PbIn2SnO6 (R-3)

PbIn2SnO6 was modelled from SrIn2SnO6 (R-3) by replacing Sr by Pb.

How was it computed?
We optimised the atoms and lattice with plane-wave r2SCAN in VASP, keeping the symmetry. We then ran the hybrid HSE06 (VASP) on the result. For comparison we relaxed it with PBEsol (VASP).

Computing times, on virtual CPUs of a shared Intel Xeon server
Method | k-points | One run
r2SCAN (VASP) | 6×6×6 | 6.4 min on 2 CPUs
PBEsol (VASP) | 6×6×6 | 4.5 min on 1 CPU
r2SCAN+rVV10 (VASP) | 6×6×6 | 8.2 min on 2 CPUs
HLE17 (VASP) | 6×6×6 | 6.3 min on 2 CPUs
DSH (VASP) | 3×3×3 | 4.4 min on 16 CPUs
HSE06 (VASP) | 3×3×3 | 5.5 min on 16 CPUs
One run is the wall time to compute the 10-atom cell from scratch, at fixed geometry with those k-points, plus any analysis of its bands, orbitals and charges, which differs between methods. One run of DSH (VASP) leaves out the run for its permittivity. Semilocal runs correct the energies, forces and stresses of HSE06 (VASP) for a coarse k-mesh, and a single run's time leaves them out.

Spin-orbit coupling is left out of the properties listed below, though the crystal holds Pb. The HSE06 k-mesh is coarse, which can put its gap about 0.05 eV off.

Where are the atoms?
The crystal is trigonal (R-3). Its primitive cell in POSCAR format:
PbIn2SnO6
1.0
-2.7838 1.6072 -5.9081
2.7838 1.6072 -5.9081
0 -3.2145 -5.9081
O Pb In Sn
6 1 2 1
Direct
0.5881 0.8694 0.2259
0.4119 0.1306 0.7741
0.8694 0.2259 0.5881
0.1306 0.7741 0.4119
0.2259 0.5881 0.8694
0.7741 0.4119 0.1306
0 0 0
0.8142 0.8142 0.8142
0.1858 0.1858 0.1858
0.5 0.5 0.5

In has 6 O at 2.13 to 2.28 Å; Sn has 6 O at 2.10 Å; Pb has 6 O at 2.58 Å.

What does the calculation predict?
Band gap (eV): r2SCAN gives 2.31, HSE06 gives 3.02, PBEsol gives 1.71
Formation energy (eV/atom): r2SCAN gives −1.678, PBEsol gives −1.545
Volume per atom (Å³): r2SCAN gives 15.86, PBEsol gives 15.75
Mean static permittivity: PBEsol gives 19.2
Bulk modulus (GPa): r2SCAN gives 99, PBEsol gives 96
Harmonic-mean electron mass (m_e): r2SCAN gives 0.303, HSE06 gives 0.297, PBEsol gives 0.276

In r2SCAN the gap is nearly direct; the valence edge is mainly O p. The hybrid DSH in the program VASP disagrees on the band gap, giving 3.85 eV.

What is known of its stability?
At 0 K, PBEsol finds no imaginary vibration at the zone centre.